Relaxed structures: NaNbO3

In NaNbO3, one O atom in 18 was replaced by N, F or P. All runs used one cell of 30 atoms, in which the atoms and the lattice relaxed.

N substituting for O in NaNbO3 (R3c), 1 in 18, spin-polarized, relaxed in PBE:
30
Lattice="-5.5479 0.0029 0.0015 -2.7714 -4.8288 -0.016 -0.0037 0.0485 13.9455" pbc="T T T"
Na -5.571 -3.24 1.017
O -2.434 -3.218 1.343
O -4.345 -1.095 1.326
O -1.548 -0.5 1.369
Nb -2.799 -1.632 2.286
Na -0.037 0.001 3.329
O -5.903 -4.795 3.628
O -3.978 -2.668 3.65
O -1.232 -2.085 3.681
Nb -5.572 -3.22 4.591
Na -2.737 -1.626 5.649
O -4.238 -4.296 5.892
O -6.962 -3.669 6.032
O -5.123 -1.584 5.979
Nb -5.511 -0.008 6.913
Na -5.51 -3.24 7.943
O -3.074 -3.142 8.249
N -1.235 -0.951 8.288
O -4.038 -0.466 8.379
Nb -2.787 -1.601 9.294
Na -5.539 0.031 10.366
O -1.581 -2.674 10.631
O -4.344 -2.086 10.685
O -2.445 0.024 10.694
Nb -5.564 -3.206 11.603
Na -2.816 -1.58 12.659
O -6.803 -4.257 12.96
O -4.047 -3.665 13.001
O -5.935 -1.553 12.965
Nb -0.048 0.025 13.925

F substituting for O in NaNbO3 (R3c), 1 in 18, relaxed in PBE:
30
Lattice="-5.6047 -0.0476 0.0189 -2.8435 -4.8307 0.0185 -0.0499 -0.0278 13.7293" pbc="T T T"
Nb -0.041 -0.024 0.096
O -2.637 -3.136 1.082
Na -5.666 -3.207 1.247
O -1.598 -0.497 1.226
O -4.399 -0.964 1.395
Nb -2.784 -1.61 2.36
O -6.794 -2.356 3.362
Na -5.515 -0.077 3.456
O -3.998 -2.763 3.56
O -2.973 -0.125 3.692
Nb -5.531 -3.215 4.616
O -5.447 -1.494 5.643
O -7.243 -3.688 5.831
Na -2.755 -1.496 5.786
O -4.46 -4.148 6.039
Nb -8.341 -4.765 6.865
O -4.016 -0.756 7.897
Na -5.617 -3.345 8.111
F -1.203 -1.233 8.094
O -3.056 -3.389 8.305
Nb -3.027 -1.696 9.357
O -5.501 -4.748 10.183
Na -3.044 -4.85 10.411
O -4.509 -2.107 10.391
O -1.702 -2.523 10.562
Nb -5.774 -3.355 11.607
O -4.119 -3.975 12.51
O -6.927 -4.456 12.666
Na -2.893 -1.752 12.746
O -5.886 -1.831 12.86

P substituting for O in NaNbO3 (R3c), 1 in 18, spin-polarized, relaxed in PBE:
30
Lattice="-5.651 -0.0323 0.079 -2.8534 -4.8547 0.0804 -0.1984 -0.119 14.1727" pbc="T T T"
Nb -2.919 -4.848 0.089
Na -5.702 -3.243 1.153
O -2.534 -3.222 1.41
O -4.418 -1.076 1.444
O -1.589 -0.523 1.419
Nb -2.853 -1.61 2.354
Na -8.503 -4.899 3.518
O -4.125 -2.738 3.656
O -6.008 -4.884 3.848
O -6.955 -2.197 3.821
Nb -5.629 -3.227 4.703
Na -2.75 -1.622 5.68
O -5.154 -1.49 5.881
O -4.26 -4.224 6
O -7.024 -3.669 6.282
Nb -8.377 -4.842 7.011
Na -5.543 -3.752 8.12
O -3.314 -3.283 8.487
P -1.212 -1.373 8.45
O -4.25 -0.567 8.548
Nb -3.303 -1.798 9.619
Na -0.36 -0.096 10.896
O -1.974 -2.87 11.048
O -4.777 -2.313 10.965
O -2.842 -0.182 10.991
Nb -6.047 -3.419 11.963
Na -3.14 -1.767 12.99
O -4.351 -3.919 13.303
O -6.225 -1.779 13.342
O -7.192 -4.478 13.382
